Relaxed structures: Rb2MgCdF6

Films of Rb2MgCdF6 with (110) faces were cut to different thicknesses. Each has the bulk's composition, and bare surfaces. The in-plane lattice was held at the bulk's, and all atoms relaxed.

Rb2MgCdF6 (Fm-3m), relaxed in r2SCAN+D3(BJ)-ATM:
{"group": "Fm-3m", "cell": {"a": 8.422}, "sites": [["Cd", "4b", 0, 0, 0.5], ["F", "24e", 0, 0, 0.2364], ["Mg", "4a", 0, 0, 0], ["Rb", "8c", 0.25, 0.25, 0.25]]}

The (110) surface of Rb2MgCdF6 (Fm-3m), 6.0 Å film, relaxed in HSE06:
20
Lattice="6.0127 0 0 0 8.5032 0 0 0 18.8189" pbc="T T F"
F 1.543 4.252 6.525
F 4.469 4.252 6.525
Rb 0 2.301 7.215
Rb 0 6.202 7.215
F 3.006 1.992 7.663
Mg 3.006 4.252 7.703
F 3.006 6.511 7.663
Cd 3.006 0 8.325
F 1.703 4.252 9.245
F 4.31 4.252 9.245
F 1.303 0 9.574
F 4.709 0 9.574
Cd 0 4.252 10.494
Mg 0 0 11.116
F 0 2.259 11.156
F 0 6.244 11.156
Rb 3.006 1.951 11.604
Rb 3.006 6.552 11.604
F 1.463 0 12.294
F 4.55 0 12.294

The (110) surface of Rb2MgCdF6 (Fm-3m), 6.0 Å film, relaxed in PBEsol:
20
Lattice="5.9741 0 0 0 8.4487 0 0 0 18.8189" pbc="T T F"
F 1.492 4.224 6.65
F 4.482 4.224 6.65
Rb 0 2.293 7.468
Rb 0 6.156 7.468
F 2.987 2.03 7.752
Mg 2.987 4.224 7.783
F 2.987 6.418 7.752
Cd 2.987 0 8.214
F 1.711 4.224 9.368
F 4.263 4.224 9.368
F 1.276 0 9.451
F 4.698 0 9.451
Cd 0 4.224 10.605
Mg 0 0 11.036
F 0 2.194 11.067
F 0 6.255 11.067
Rb 2.987 1.932 11.351
Rb 2.987 6.517 11.351
F 1.495 0 12.169
F 4.479 0 12.169

The (110) surface of Rb2MgCdF6 (Fm-3m), 6.0 Å film, relaxed in r2SCAN:
20
Lattice="5.9739 0 0 0 8.4484 0 0 0 18.8189" pbc="T T F"
F 1.494 4.224 6.705
F 4.48 4.224 6.705
Rb 0 2.284 7.599
Rb 0 6.164 7.599
Mg 2.987 4.224 7.827
F 2.987 2.063 7.85
F 2.987 6.385 7.85
Cd 2.987 0 8.164
F 1.272 0 9.401
F 4.702 0 9.401
F 1.715 4.224 9.418
F 4.259 4.224 9.418
Cd 0 4.224 10.655
Mg 0 0 10.992
F 0 2.161 10.969
F 0 6.287 10.969
Rb 2.987 1.94 11.22
Rb 2.987 6.509 11.22
F 1.493 0 12.113
F 4.481 0 12.113

The (110) surface of Rb2MgCdF6 (Fm-3m), 6.0 Å film, relaxed in r2SCAN+D3(BJ)-ATM:
20
Lattice="5.9552 0 0 0 8.422 0 0 0 18.8189" pbc="T T F"
F 1.486 4.211 6.706
F 4.469 4.211 6.706
Rb 0 2.274 7.612
Rb 0 6.148 7.612
Mg 2.978 4.211 7.826
F 2.978 2.062 7.855
F 2.978 6.36 7.855
Cd 2.978 0 8.159
F 1.27 0 9.402
F 4.686 0 9.402
F 1.708 4.211 9.417
F 4.247 4.211 9.417
Cd 0 4.211 10.66
Mg 0 0 10.993
F 0 2.149 10.964
F 0 6.272 10.964
Rb 2.978 1.937 11.206
Rb 2.978 6.485 11.206
F 1.491 0 12.113
F 4.464 0 12.113

The (110) surface of Rb2MgCdF6 (Fm-3m), 9.0 Å film, relaxed in HSE06:
30
Lattice="6.0127 0 0 0 8.5032 0 0 0 21.806" pbc="T T F"
F 1.541 4.252 6.618
F 4.471 4.252 6.618
Rb 0 2.395 7.59
Rb 0 6.108 7.59
F 3.006 2.053 7.809
Mg 3.006 4.252 7.773
F 3.006 6.451 7.809
Cd 3.006 0 8.109
F 1.628 4.252 9.338
F 4.385 4.252 9.338
F 1.368 0 9.471
F 4.645 0 9.471
Mg 0 0 10.903
F 0 2.017 10.903
Rb 3.006 2.252 10.903
Cd 0 4.252 10.903
Rb 3.006 6.251 10.903
F 0 6.486 10.903
F 1.368 0 12.335
F 4.645 0 12.335
F 1.628 4.252 12.468
F 4.385 4.252 12.468
Cd 3.006 0 13.697
F 3.006 2.053 13.997
Mg 3.006 4.252 14.033
F 3.006 6.451 13.997
Rb 0 2.395 14.216
Rb 0 6.108 14.216
F 1.541 4.252 15.188
F 4.471 4.252 15.188

The (110) surface of Rb2MgCdF6 (Fm-3m), 9.0 Å film, relaxed in PBEsol:
30
Lattice="5.9741 0 0 0 8.4487 0 0 0 21.806" pbc="T T F"
F 1.506 4.224 6.646
F 4.468 4.224 6.646
Rb 0 2.383 7.658
Rb 0 6.066 7.658
F 2.987 2.046 7.826
Mg 2.987 4.224 7.788
F 2.987 6.402 7.826
Cd 2.987 0 8.1
F 1.622 4.224 9.356
F 4.352 4.224 9.356
F 1.362 0 9.473
F 4.612 0 9.473
Mg 0 0 10.903
F 0 2.007 10.903
Rb 2.987 2.23 10.903
Cd 0 4.224 10.903
Rb 2.987 6.219 10.903
F 0 6.442 10.903
F 1.362 0 12.332
F 4.612 0 12.332
F 1.622 4.224 12.45
F 4.352 4.224 12.45
Cd 2.987 0 13.706
F 2.987 2.046 13.98
Mg 2.987 4.224 14.018
F 2.987 6.402 13.98
Rb 0 2.383 14.148
Rb 0 6.066 14.148
F 1.506 4.224 15.16
F 4.468 4.224 15.16

The (110) surface of Rb2MgCdF6 (Fm-3m), 9.0 Å film, relaxed in r2SCAN:
30
Lattice="5.9739 0 0 0 8.4484 0 0 0 21.806" pbc="T T F"
F 1.515 4.224 6.653
F 4.459 4.224 6.653
Rb 0 2.369 7.689
Rb 0 6.08 7.689
Mg 2.987 4.224 7.797
F 2.987 2.061 7.862
F 2.987 6.388 7.862
Cd 2.987 0 8.094
F 1.62 4.224 9.357
F 4.354 4.224 9.357
F 1.36 0 9.474
F 4.614 0 9.474
Mg 0 0 10.903
F 0 1.998 10.903
Rb 2.987 2.217 10.903
Cd 0 4.224 10.903
Rb 2.987 6.232 10.903
F 0 6.451 10.903
F 1.36 0 12.332
F 4.614 0 12.332
F 1.62 4.224 12.449
F 4.354 4.224 12.449
Cd 2.987 0 13.712
F 2.987 2.061 13.944
F 2.987 6.388 13.944
Mg 2.987 4.224 14.009
Rb 0 2.369 14.117
Rb 0 6.08 14.117
F 1.515 4.224 15.153
F 4.459 4.224 15.153

The (110) surface of Rb2MgCdF6 (Fm-3m), 9.0 Å film, relaxed in r2SCAN+D3(BJ)-ATM:
30
Lattice="5.9552 0 0 0 8.422 0 0 0 21.806" pbc="T T F"
F 1.506 4.211 6.659
F 4.449 4.211 6.659
Rb 0 2.357 7.707
Rb 0 6.065 7.707
Mg 2.978 4.211 7.801
F 2.978 2.058 7.868
F 2.978 6.364 7.868
Cd 2.978 0 8.093
F 1.616 4.211 9.359
F 4.339 4.211 9.359
F 1.357 0 9.477
F 4.598 0 9.477
Mg 0 0 10.903
F 0 1.99 10.903
Rb 2.978 2.206 10.903
Cd 0 4.211 10.903
Rb 2.978 6.216 10.903
F 0 6.432 10.903
F 1.357 0 12.329
F 4.598 0 12.329
F 1.616 4.211 12.447
F 4.339 4.211 12.447
Cd 2.978 0 13.713
F 2.978 2.058 13.938
F 2.978 6.364 13.938
Mg 2.978 4.211 14.005
Rb 0 2.357 14.099
Rb 0 6.065 14.099
F 1.506 4.211 15.147
F 4.449 4.211 15.147

The (110) surface of Rb2MgCdF6 (Fm-3m), 11.9 Å film, relaxed in HSE06:
40
Lattice="6.0127 0 0 0 8.5032 0 0 0 24.793" pbc="T T F"
F 1.542 4.252 6.62
F 4.47 4.252 6.62
Rb 0 2.385 7.563
Rb 0 6.118 7.563
F 3.006 2.054 7.802
Mg 3.006 4.252 7.78
F 3.006 6.45 7.802
Cd 3.006 0 8.102
F 1.634 4.252 9.342
F 4.379 4.252 9.342
F 1.35 0 9.44
F 4.663 0 9.44
Mg 0 0 10.899
F 0 2.014 10.914
Rb 3.006 2.183 10.931
Cd 0 4.252 10.861
Rb 3.006 6.32 10.931
F 0 6.49 10.914
F 1.439 0 12.297
F 4.574 0 12.297
F 1.567 4.252 12.496
F 4.445 4.252 12.496
Cd 3.006 0 13.932
Rb 0 2.068 13.862
F 3.006 2.238 13.879
Mg 3.006 4.252 13.894
F 3.006 6.265 13.879
Rb 0 6.435 13.862
F 1.656 4.252 15.353
F 4.356 4.252 15.353
F 1.373 0 15.451
F 4.64 0 15.451
Cd 0 4.252 16.691
Mg 0 0 17.013
F 0 2.198 16.991
F 0 6.305 16.991
Rb 3.006 1.867 17.23
Rb 3.006 6.636 17.23
F 1.464 0 18.173
F 4.549 0 18.173

The (110) surface of Rb2MgCdF6 (Fm-3m), 11.9 Å film, relaxed in PBEsol:
40
Lattice="5.9741 0 0 0 8.4487 0 0 0 24.793" pbc="T T F"
F 1.506 4.224 6.662
F 4.468 4.224 6.662
Rb 0 2.374 7.655
Rb 0 6.074 7.655
F 2.987 2.048 7.83
Mg 2.987 4.224 7.805
F 2.987 6.4 7.83
Cd 2.987 0 8.097
F 1.343 0 9.448
F 4.631 0 9.448
F 1.629 4.224 9.374
F 4.345 4.224 9.374
Mg 0 0 10.905
F 0 2.004 10.923
Rb 2.987 2.166 10.937
Cd 0 4.224 10.879
Rb 2.987 6.282 10.937
F 0 6.445 10.923
F 1.434 0 12.295
F 4.54 0 12.295
F 1.553 4.224 12.498
F 4.421 4.224 12.498
Cd 2.987 0 13.914
Rb 0 2.058 13.856
F 2.987 2.221 13.87
Mg 2.987 4.224 13.888
F 2.987 6.228 13.87
Rb 0 6.391 13.856
F 1.644 4.224 15.345
F 4.331 4.224 15.345
F 1.358 0 15.419
F 4.616 0 15.419
Cd 0 4.224 16.696
Mg 0 0 16.988
F 0 2.176 16.963
F 0 6.273 16.963
Rb 2.987 1.85 17.138
Rb 2.987 6.599 17.138
F 1.481 0 18.131
F 4.493 0 18.131

The (110) surface of Rb2MgCdF6 (Fm-3m), 11.9 Å film, relaxed in r2SCAN:
40
Lattice="5.9739 0 0 0 8.4484 0 0 0 24.793" pbc="T T F"
F 1.514 4.224 6.673
F 4.46 4.224 6.673
Rb 0 2.36 7.691
Rb 0 6.088 7.691
Mg 2.987 4.224 7.818
F 2.987 2.063 7.871
F 2.987 6.385 7.871
Cd 2.987 0 8.09
F 1.341 0 9.445
F 4.633 0 9.445
F 1.628 4.224 9.381
F 4.346 4.224 9.381
Mg 0 0 10.9
F 0 1.997 10.911
Rb 2.987 2.161 10.931
Cd 0 4.224 10.889
Rb 2.987 6.287 10.931
F 0 6.451 10.911
F 1.432 0 12.285
F 4.542 0 12.285
F 1.555 4.224 12.508
F 4.419 4.224 12.508
Cd 2.987 0 13.904
Rb 0 2.063 13.862
F 2.987 2.227 13.882
Mg 2.987 4.224 13.893
F 2.987 6.222 13.882
Rb 0 6.386 13.862
F 1.646 4.224 15.348
F 4.328 4.224 15.348
F 1.359 0 15.412
F 4.615 0 15.412
Cd 0 4.224 16.703
F 0 2.161 16.922
F 0 6.288 16.922
Mg 0 0 16.975
Rb 2.987 1.864 17.102
Rb 2.987 6.584 17.102
F 1.473 0 18.12
F 4.501 0 18.12

The (110) surface of Rb2MgCdF6 (Fm-3m), 11.9 Å film, relaxed in r2SCAN+D3(BJ)-ATM:
40
Lattice="5.9552 0 0 0 8.422 0 0 0 24.793" pbc="T T F"
F 1.505 4.211 6.683
F 4.45 4.211 6.683
Rb 0 2.348 7.713
Rb 0 6.074 7.713
Mg 2.978 4.211 7.826
F 2.978 2.061 7.881
F 2.978 6.361 7.881
Cd 2.978 0 8.092
F 1.625 4.211 9.388
F 4.331 4.211 9.388
F 1.338 0 9.45
F 4.617 0 9.45
Mg 0 0 10.902
F 0 1.99 10.911
Rb 2.978 2.152 10.935
Cd 0 4.211 10.892
Rb 2.978 6.27 10.935
F 0 6.432 10.911
F 1.428 0 12.283
F 4.528 0 12.283
F 1.55 4.211 12.51
F 4.405 4.211 12.51
Cd 2.978 0 13.901
Rb 0 2.059 13.858
F 2.978 2.221 13.882
Mg 2.978 4.211 13.891
F 2.978 6.201 13.882
Rb 0 6.363 13.858
F 1.639 4.211 15.343
F 4.316 4.211 15.343
F 1.353 0 15.405
F 4.602 0 15.405
Cd 0 4.211 16.701
F 0 2.15 16.912
F 0 6.272 16.912
Mg 0 0 16.968
Rb 2.978 1.863 17.08
Rb 2.978 6.559 17.08
F 1.472 0 18.11
F 4.483 0 18.11
